Relaxed structures: Ca3PtAl3Sn2

In Ca3PtAl3Sn2, every Pt atom was replaced by Cu or Ag. Each began in the structure of Ca3PtAl3Sn2, and the atoms and the lattice relaxed within its symmetry.

Ca3PtAl3Sn2 (P-62m), relaxed in WC (GPAW):
{"group": "P-62m", "cell": {"a": 7.234, "c": 4.391}, "sites": [["Al", "3g", 0, 0.2214, 0.5], ["Ca", "3f", 0, 0.5894, 0], ["Pt", "1a", 0, 0, 0], ["Sn", "2d", "1/3", "2/3", 0.5]]}

Ca3CuAl3Sn2 (P-62m), relaxed in PBEsol (our DFT code):
{"group": "P-62m", "cell": {"a": 7.212, "c": 4.417}, "sites": [["Al", "3g", 0, 0.2228, 0.5], ["Ca", "3f", 0, 0.5934, 0], ["Cu", "1a", 0, 0, 0], ["Sn", "2d", "1/3", "2/3", 0.5]]}

Ca3CuAl3Sn2 (P-62m), relaxed in WC (GPAW):
{"group": "P-62m", "cell": {"a": 7.22, "c": 4.431}, "sites": [["Al", "3g", 0, 0.223, 0.5], ["Ca", "3f", 0, 0.5936, 0], ["Cu", "1a", 0, 0, 0], ["Sn", "2d", "1/3", "2/3", 0.5]]}

Ca3AgAl3Sn2 (P-62m), relaxed in PBEsol (our DFT code):
{"group": "P-62m", "cell": {"a": 7.236, "c": 4.524}, "sites": [["Ag", "1a", 0, 0, 0], ["Al", "3g", 0, 0.2274, 0.5], ["Ca", "3f", 0, 0.5814, 0], ["Sn", "2d", "1/3", "2/3", 0.5]]}

Ca3AgAl3Sn2 (P-62m), relaxed in WC (GPAW):
{"group": "P-62m", "cell": {"a": 7.246, "c": 4.531}, "sites": [["Ag", "1a", 0, 0, 0], ["Al", "3g", 0, 0.2275, 0.5], ["Ca", "3f", 0, 0.5818, 0], ["Sn", "2d", "1/3", "2/3", 0.5]]}
